Relaxed structures: MnSbS2Cl

Films of MnSbS2Cl with (010) faces were cut to different thicknesses. Each has the bulk's composition, and bare surfaces. The in-plane lattice was held at the bulk's, and all atoms relaxed.

MnSbS2Cl (Pnma), spin-polarized, not the ground state, relaxed in r2SCAN:
{"group": "Pnma", "cell": {"a": 9.552, "b": 3.814, "c": 12.349}, "sites": [["Cl", "4c", 0.0596, 0.75, 0.8849], ["Mn", "4c", 0.0004, 0.75, 0.2368], ["S", "4c", 0.0509, 0.25, 0.3848], ["S", "4c", 0.2433, 0.25, 0.6762], ["Sb", "4c", 0.1887, 0.75, 0.5389]]}

MnSbS2Cl (Pnma), spin-polarized, not the ground state, relaxed in PBEsol:
{"group": "Pnma", "cell": {"a": 9.262, "b": 3.77, "c": 12.064}, "sites": [["Cl", "4c", 0.0624, 0.75, 0.8867], ["Mn", "4c", 0.0014, 0.25, 0.7615], ["S", "4c", 0.0529, 0.25, 0.3842], ["S", "4c", 0.246, 0.25, 0.6768], ["Sb", "4c", 0.1948, 0.75, 0.5321]]}

MnSbS2Cl (Pnma), spin-polarized, not the ground state, relaxed in HSE06:
{"group": "Pnma", "cell": {"a": 9.653, "b": 3.811, "c": 12.476}, "sites": [["Cl", "4c", 0.0569, 0.75, 0.8827], ["Mn", "4c", 0.0021, 0.75, 0.2376], ["S", "4c", 0.05, 0.25, 0.3862], ["S", "4c", 0.2408, 0.25, 0.6749], ["Sb", "4c", 0.1862, 0.75, 0.5414]]}

The (010) surface of MnSbS2Cl (Pnma), 3.8 Å film, spin-polarized, not the ground state, relaxed in r2SCAN:
20
Lattice="12.3553 0 0 0 9.5574 0 0 0 14.885" pbc="T T F"
S 5.16 0.437 6.128
Cl 5.131 4.145 6.092
S 1.018 5.216 6.128
Cl 1.047 8.924 6.092
S 8.559 2.25 6.901
S 9.974 7.029 6.901
Sb 0.194 2.944 7.046
Sb 5.984 7.723 7.046
Mn 2.932 0.125 7.18
Mn 3.246 4.904 7.18
Mn 9.109 4.654 7.705
Mn 9.424 9.433 7.705
Sb 6.371 1.835 7.839
Sb 12.162 6.613 7.839
S 2.381 2.529 7.984
S 3.797 7.308 7.984
Cl 11.309 0.633 8.793
S 11.337 4.342 8.757
Cl 7.224 5.412 8.793
S 7.196 9.12 8.757

The (010) surface of MnSbS2Cl (Pnma), 3.8 Å film, spin-polarized, not the ground state, relaxed in PBEsol:
20
Lattice="12.0648 0 0 0 9.2619 0 0 0 14.885" pbc="T T F"
S 5.027 0.388 6.097
Cl 5.018 4.019 6.097
S 1.006 5.019 6.097
Cl 1.014 8.65 6.097
S 8.398 2.23 6.86
S 9.699 6.861 6.86
Sb 0.139 2.773 7.11
Sb 5.894 7.404 7.11
Mn 2.901 0.078 7.208
Mn 3.131 4.709 7.208
Mn 8.933 4.553 7.677
Mn 9.164 9.184 7.677
Sb 6.171 1.858 7.775
Sb 11.926 6.489 7.775
S 2.365 2.401 8.025
S 3.667 7.032 8.025
Cl 11.05 0.612 8.788
S 11.059 4.243 8.788
Cl 7.047 5.243 8.788
S 7.038 8.874 8.788

The (010) surface of MnSbS2Cl (Pnma), 3.8 Å film, spin-polarized, not the ground state, relaxed in HSE06:
20
Lattice="12.4787 0 0 0 9.652 0 0 0 14.885" pbc="T T F"
S 5.234 0.441 6.135
Cl 5.175 4.193 6.084
S 1.005 5.267 6.135
Cl 1.064 9.019 6.084
S 8.631 2.239 6.92
S 10.087 7.065 6.92
Sb 0.215 3.008 7.04
Sb 6.024 7.834 7.04
Mn 2.953 0.149 7.151
Mn 3.286 4.975 7.151
Mn 9.192 4.677 7.734
Mn 9.526 9.504 7.734
Sb 6.455 1.818 7.845
Sb 12.263 6.644 7.845
S 2.392 2.587 7.965
S 3.848 7.413 7.965
Cl 11.414 0.633 8.801
S 11.474 4.385 8.75
Cl 7.304 5.459 8.801
S 7.244 9.211 8.75

The (010) surface of MnSbS2Cl (Pnma), 5.7 Å film, spin-polarized, not the ground state, relaxed in r2SCAN:
30
Lattice="12.3553 0 0 0 9.5574 0 0 0 16.77" pbc="T T F"
S 8.545 2.065 6.444
S 9.988 6.844 6.444
S 4.686 0.73 6.543
Sb 0.645 3.384 6.54
Cl 4.833 4.206 6.51
S 1.492 5.509 6.543
Sb 5.533 8.162 6.54
Cl 1.345 8.985 6.51
Mn 9.147 4.499 6.744
Mn 9.386 9.277 6.744
Mn 2.636 0.001 8.385
Cl 11.045 0.232 8.385
Sb 6.807 1.927 8.385
S 2.114 2.54 8.385
S 11.061 4.174 8.385
Mn 3.542 4.78 8.385
Cl 7.488 5.011 8.385
Sb 11.726 6.706 8.385
S 4.064 7.319 8.385
S 7.472 8.952 8.385
Mn 9.147 4.499 10.026
Mn 9.386 9.277 10.026
S 4.686 0.73 10.227
Sb 0.645 3.384 10.23
S 1.492 5.509 10.227
Sb 5.533 8.162 10.23
S 8.545 2.065 10.326
Cl 4.833 4.206 10.26
S 9.988 6.844 10.326
Cl 1.345 8.985 10.26

The (010) surface of MnSbS2Cl (Pnma), 5.7 Å film, spin-polarized, not the ground state, relaxed in PBEsol:
30
Lattice="12.0648 0 0 0 9.2619 0 0 0 16.77" pbc="T T F"
S 8.35 1.996 6.404
Sb 0.448 3.298 6.443
S 9.747 6.627 6.404
Sb 5.584 7.929 6.443
S 4.51 0.791 6.704
Mn 9.036 4.328 6.729
S 1.523 5.422 6.704
Mn 9.062 8.959 6.729
Cl 4.418 4.019 6.756
Cl 1.614 8.65 6.756
Mn 3.003 0.067 8.385
Cl 10.743 0.18 8.385
Sb 6.584 1.938 8.385
S 1.735 2.384 8.385
S 10.822 4.012 8.385
Mn 3.03 4.698 8.385
Cl 7.354 4.811 8.385
Sb 11.514 6.569 8.385
S 4.297 7.015 8.385
S 7.275 8.643 8.385
Cl 4.418 4.019 10.014
Mn 9.036 4.328 10.041
Cl 1.614 8.65 10.014
Mn 9.062 8.959 10.041
S 4.51 0.791 10.066
S 1.523 5.422 10.066
Sb 0.448 3.298 10.327
Sb 5.584 7.929 10.327
S 8.35 1.996 10.366
S 9.747 6.627 10.366

The (010) surface of MnSbS2Cl (Pnma), 7.5 Å film, spin-polarized, not the ground state, relaxed in r2SCAN:
40
Lattice="12.3553 0 0 0 9.5574 0 0 0 18.655" pbc="T T F"
S 8.476 2.17 6.234
S 10.057 6.948 6.234
S 4.765 0.599 6.329
S 1.413 5.377 6.329
Cl 5.089 4.123 6.372
Cl 1.089 8.902 6.372
Sb 0.47 3.133 6.713
Sb 5.708 7.912 6.713
Mn 9.131 4.551 6.891
Mn 9.402 9.33 6.891
Sb 6.537 1.883 7.726
Sb 11.996 6.662 7.726
Mn 2.74 0.059 7.906
Mn 3.438 4.838 7.906
S 11.136 4.231 8.222
S 7.397 9.009 8.222
S 2.193 2.568 8.309
S 3.985 7.347 8.309
Cl 10.877 0.475 8.581
Cl 7.656 5.254 8.581
Cl 4.699 4.303 10.074
Cl 1.479 9.082 10.074
S 8.37 2.21 10.346
S 10.162 6.989 10.346
S 4.959 0.548 10.433
S 1.219 5.327 10.433
Mn 8.918 4.719 10.749
Mn 9.615 9.498 10.749
Sb 0.359 2.895 10.929
Sb 5.818 7.674 10.929
Mn 2.954 0.228 11.764
Mn 3.224 5.006 11.764
Sb 6.647 1.645 11.942
Sb 11.886 6.424 11.942
Cl 11.266 0.656 12.283
S 10.942 4.18 12.326
Cl 7.267 5.434 12.283
S 7.591 8.959 12.326
S 2.298 2.609 12.421
S 3.88 7.388 12.421

The (010) surface of MnSbS2Cl (Pnma), 7.5 Å film, spin-polarized, not the ground state, relaxed in PBEsol:
40
Lattice="12.0648 0 0 0 9.2619 0 0 0 18.655" pbc="T T F"
S 8.305 2.148 6.271
S 9.792 6.779 6.271
S 4.68 0.502 6.402
S 1.353 5.132 6.402
Cl 4.885 3.974 6.452
Cl 1.148 8.605 6.452
Sb 0.348 2.922 6.862
Mn 8.927 4.48 6.925
Sb 5.684 7.553 6.862
Mn 9.17 9.111 6.925
Sb 6.375 1.887 7.813
Sb 11.723 6.518 7.813
Mn 2.777 0.014 7.99
Mn 3.255 4.645 7.99
S 2.14 2.409 8.438
S 10.787 4.113 8.379
S 3.892 7.04 8.438
S 7.311 8.744 8.379
Cl 10.698 0.546 8.534
Cl 7.399 5.177 8.534
Cl 4.666 4.085 10.121
Cl 1.366 8.716 10.121
S 8.172 2.222 10.217
S 9.925 6.853 10.217
S 4.754 0.518 10.276
S 1.278 5.149 10.276
Mn 8.809 4.617 10.665
Mn 9.288 9.247 10.665
Sb 0.342 2.744 10.842
Sb 5.69 7.375 10.842
Mn 2.895 0.151 11.73
Mn 3.138 4.782 11.73
Sb 6.38 1.709 11.793
Sb 11.717 6.34 11.793
Cl 10.917 0.657 12.203
Cl 7.18 5.288 12.203
S 10.712 4.129 12.253
S 7.385 8.76 12.253
S 2.273 2.483 12.384
S 3.76 7.114 12.384

The (010) surface of MnSbS2Cl (Pnma), 7.5 Å film, spin-polarized, not the ground state, relaxed in HSE06:
40
Lattice="12.4787 0 0 0 9.652 0 0 0 18.655" pbc="T T F"
S 8.547 2.146 6.23
S 10.171 6.972 6.23
S 4.823 0.664 6.299
Cl 5.184 4.182 6.349
S 1.416 5.49 6.299
Cl 1.055 9.008 6.349
Sb 0.525 3.234 6.651
Sb 5.715 8.06 6.651
Mn 9.237 4.537 6.89
Mn 9.481 9.363 6.89
Sb 6.614 1.872 7.708
Sb 12.104 6.698 7.708
Mn 2.733 0.106 7.843
Mn 3.506 4.932 7.843
S 11.308 4.269 8.168
S 7.41 9.095 8.168
S 2.212 2.662 8.253
S 4.028 7.488 8.253
Cl 10.933 0.391 8.614
Cl 7.785 5.217 8.614
Cl 4.693 4.435 10.041
Cl 1.546 9.261 10.041
S 8.451 2.164 10.402
S 10.267 6.99 10.402
S 5.069 0.557 10.487
S 1.17 5.383 10.487
Mn 8.973 4.72 10.812
Mn 9.745 9.546 10.812
Sb 0.375 2.955 10.947
Sb 5.865 7.781 10.947
Mn 2.998 0.289 11.765
Mn 3.242 5.115 11.765
Sb 6.764 1.592 12.004
Sb 11.954 6.418 12.004
Cl 11.423 0.644 12.306
Cl 7.295 5.47 12.306
S 2.307 2.68 12.425
S 11.063 4.162 12.356
S 3.932 7.506 12.425
S 7.656 8.988 12.356
